Cubic LuAg7O12 from first principles

LuAg7O12 was modelled from LaCu7O12 (Im-3) by replacing Cu by Ag, then replacing La by Lu.

How was it computed?
VASP relaxed the cell in r2SCAN, with PBE PAW potentials (O, Ag, Lu), a 520 eV cutoff, Gaussian smearing of 0.1 eV. That geometry also served for the hybrid HSE06 (VASP).

Computing times, on virtual CPUs of a shared Intel Xeon server
Method | k-points | One run
r2SCAN (VASP) | 6×6×6 | 1.9 min on 8 CPUs
MS2 (VASP) | 6×6×6 | 2.9 min on 6 CPUs
OFR2 (VASP) | 6×6×6 | 2 min on 4 CPUs
HSE06 (VASP) | 6×6×6 | 1.8 h on 16 CPUs
One run is the wall time to compute the 20-atom cell from scratch, at fixed geometry with those k-points, plus any analysis of its bands, orbitals and charges, which differs between methods. HSE06 (VASP) takes its exact exchange from every second k-point along each axis.

A machine-learned potential finds that this structure, once disturbed, distorts and gains at least 8 meV per atom. HSE06 tends to make a metal's bands too wide and its moments too large, so a GGA is often nearer to measurement. The density of states is a broadened average over interpolated bands, and can be 20% or more from the value at the Fermi level itself. The k-mesh alone can make changes of about 3% in the density of states, so its trend here is hardly resolved.

Where are the atoms?
The crystal is cubic (Im-3). Its primitive cell in extended XYZ format, in Å:
20
Lattice="-3.9001 3.9001 3.9001 3.9001 -3.9001 3.9001 3.9001 3.9001 -3.9001" pbc="T T T"
O 5.499 1.277 0
O -1.599 2.623 3.9
O 1.599 2.623 3.9
O 2.301 1.277 0
O 2.623 3.9 -1.599
O 1.277 0 5.499
O 1.277 0 2.301
O 2.623 3.9 1.599
O 0 2.301 1.277
O 3.9 1.599 2.623
O 3.9 -1.599 2.623
O 0 5.499 1.277
Ag 0 0 3.9
Ag 0 3.9 0
Ag 3.9 0 0
Ag -1.95 1.95 1.95
Ag 1.95 1.95 1.95
Ag 1.95 -1.95 1.95
Ag 1.95 1.95 -1.95
Lu 0 0 0

What does the calculation predict?
Property | Method and value
Formation energy (eV/atom) | r2SCAN gives −0.504
Volume per atom (Å³) | r2SCAN gives 11.86
Density of states within 0.4 eV of E_F (states/eV per atom) | r2SCAN gives 0.33, HSE06 gives 0.21

It has no band gap in r2SCAN, and the states at the Fermi level are mainly O p and Ag d. It has none in HSE06 either. The machine-learned potential SevenNet-l3i5 disagrees on the formation energy, giving −0.310 eV/atom.

What is known of its stability?
At 0 K, the machine-learned potential SevenNet-l3i5 finds it unstable, with imaginary vibration at the zone centre (down to 83i cm⁻¹).